Relaxed structures: YSc3Sb3Te

The Y and Sc atoms of YSc3Sb3Te were arranged in different patterns on the sites that they share. All patterns used one cell of 16 atoms with 8 of these sites, and the atoms and the lattice relaxed.

YSc3Sb3Te (Immm), Immm order with 50% unlike pairs, relaxed in PBEsol (VASP):
{"group": "Immm", "cell": {"a": 8.344, "b": 8.348, "c": 11.781}, "sites": [["Sb", "2a", 0, 0, 0], ["Sb", "2b", 0, 0.5, 0.5], ["Sb", "8k", 0.25, 0.25, 0.25], ["Sc", "4j", 0, 0.5, 0.253], ["Sc", "8n", 0.2496, 0.2425, 0], ["Te", "2c", 0, 0, 0.5], ["Te", "2d", 0, 0.5, 0], ["Y", "4i", 0, 0, 0.249]]}

YSc3Sb3Te (Imma), relaxed in PBEsol (VASP):
{"group": "Imma", "cell": {"a": 8.337, "b": 11.801, "c": 8.338}, "sites": [["Sb", "4a", 0, 0, 0], ["Sb", "4b", 0, 0, 0.5], ["Sb", "4d", 0.25, 0.25, 0.75], ["Sc", "4e", 0, 0.25, 0.5079], ["Sc", "8g", 0.25, 0.0035, 0.75], ["Te", "4c", 0.25, 0.25, 0.25], ["Y", "4e", 0, 0.25, 0.9974]]}

YSc3Sb3Te (Immm), Immm order with 42% unlike pairs, relaxed in r2SCAN (VASP):
{"group": "Immm", "cell": {"a": 8.442, "b": 8.446, "c": 11.956}, "sites": [["Sb", "4f", 0.2407, 0, 0.5], ["Sb", "8l", 0, 0.2499, 0.2549], ["Sc", "4h", 0, 0.2427, 0.5], ["Sc", "8m", 0.25, 0, 0.2543], ["Te", "4e", 0.2397, 0.5, 0.5], ["Y", "4g", 0, 0.2545, 0]]}

YSc3Sb3Te (Immm), Immm order with 42% unlike pairs, relaxed in PBEsol (VASP):
{"group": "Immm", "cell": {"a": 8.325, "b": 8.326, "c": 11.786}, "sites": [["Sb", "4h", 0, 0.2403, 0.5], ["Sb", "8m", 0.2499, 0, 0.2551], ["Sc", "4f", 0.2441, 0, 0.5], ["Sc", "8l", 0, 0.25, 0.2535], ["Te", "4g", 0, 0.2609, 0], ["Y", "4e", 0.2464, 0.5, 0.5]]}
